Monoclinic AuGeSeS2 from first principles

AuGeSeS2 was built from AgGeSeS2 (C2/m) by replacing Ag by Au.

How was it computed?
rVV10: plane-wave DFT, gave the structure
HSE06+D3(BJ): hybrid DFT, relaxed for itself

Computing times, on virtual CPUs of a shared Intel Xeon server
Method | k-points | One run
rVV10 | 8×8×3 | 2.1 min on 2 CPUs
HSE06+D3(BJ) | 8×8×3 | 2.5 min on 8 CPUs
One run is the wall time to compute the 10-atom cell from scratch, at fixed geometry with those k-points, plus any analysis of its bands, orbitals and charges, which differs between methods.

The cell's proportions changed by 25% as it relaxed. The formation energy's elemental references include the S8 molecule. HSE06+D3(BJ): In tests on layered crystals, this functional made a layer's own lattice about 1% too small, and put the layers about 3% too close. HSE06+D3(BJ) tends to make a metal's bands too wide and its moments too large, so a GGA is often nearer to measurement. The density of states is a broadened average over interpolated bands, and can be 20% or more from the value at the Fermi level itself. The geometry comes from the rVV10 functional, which tends to make lattice constants too large, by up to about 3%.

What does the calculation predict?
Formation energy (eV/atom): rVV10 gives −0.182, HSE06+D3(BJ) gives −0.165
Volume per atom (Å³): rVV10 gives 23.90, HSE06+D3(BJ) gives 21.94
Density of states within 0.4 eV of E_F (states/eV per atom): rVV10 gives 0.48, HSE06+D3(BJ) gives 0.33

It has no band gap in rVV10, and the states at the Fermi level are mainly S p, Se p and Au d. It has none in HSE06+D3(BJ) either. r2SCAN+D3(BJ) in a DFT program has no result, as it relaxes the crystal to another structure.

What is known of its stability?
At 0 K, rVV10 finds no imaginary vibration at the zone centre.

Where are the atoms?
Monoclinic, C2/m (No. 12), with a = 13.976 Å, b = 3.700 Å, c = 9.570 Å, β = 105.0°
S 4i (0.8673, 0, 0.029), 4i (0.3380, 0, 0.357)
Ge 4i (0.4174, 0, 0.176)
Se 4i (0.5975, 0, 0.266)
Au 4i (0.1150, 0, 0.464)